Computed properties of PbBi2ZrO6 (R3)

This crystal was modelled from PbBi2TiO6 (R3; itself made from BiFeO3 by substitution) by replacing Ti by Zr.

Structure relaxed by LDA in the program VASP. Relaxed separately: the machine-learned potential MACE-MPA-0+D3(BJ).

Computing times, on virtual CPUs of a shared server
Method | k-points | One run
LDA (VASP) | 5×5×5 | 3 min on 1 CPU
MACE-MPA-0+D3(BJ) | n/a | under 1 s on 1 CPU
One run is the wall time to compute the 10-atom cell from scratch, at fixed geometry with those k-points, plus any analysis of its bands, orbitals and charges, which differs between methods.

In a related crystal, the harmonic-mean electron mass still moved on a denser k-mesh. Spin-orbit coupling is left out of the properties listed below, though the crystal holds Bi and Pb. In LDA, the conduction edge lies off the points of symmetry and was only roughly located, which at times puts the electron mass 10% or more off.

data_PbBi2ZrO6
_symmetry_space_group_name_H-M 'R3'
_symmetry_Int_Tables_number 146
_cell_length_a 5.98
_cell_length_b 5.98
_cell_length_c 14.608
_cell_angle_alpha 90
_cell_angle_beta 90
_cell_angle_gamma 120
loop_
_atom_site_label
_atom_site_fract_x
_atom_site_fract_y
_atom_site_fract_z
O1 0.2445 0.2667 0.1155
O2 0.064 0.3388 0.2796
Zr1 0 0 0.2213
Pb1 0 0 0.7369
Bi1 0 0 0.5069
Bi2 0 0 0.0034

Zr has 6 O at 2.05 to 2.18 Å; Bi has 6 O at 2.24 to 2.50 Å; Pb has 6 O at 2.44 to 2.56 Å.

Band gap (eV): LDA gives 2.07
Formation energy (eV/atom): LDA gives −2.111, MACE-MPA-0+D3(BJ) gives −1.981
Volume per atom (Å³): LDA gives 15.08, MACE-MPA-0+D3(BJ) gives 16.01
Bulk modulus (GPa): MACE-MPA-0+D3(BJ) gives 75
Harmonic-mean electron mass (m_e): LDA gives 0.817
Harmonic-mean hole mass (m_e): LDA gives 0.82

In LDA the gap is indirect; the valence edge is mainly O p.

At 0 K, MACE-MPA-0+D3(BJ) finds a vibration that is very soft or unstable.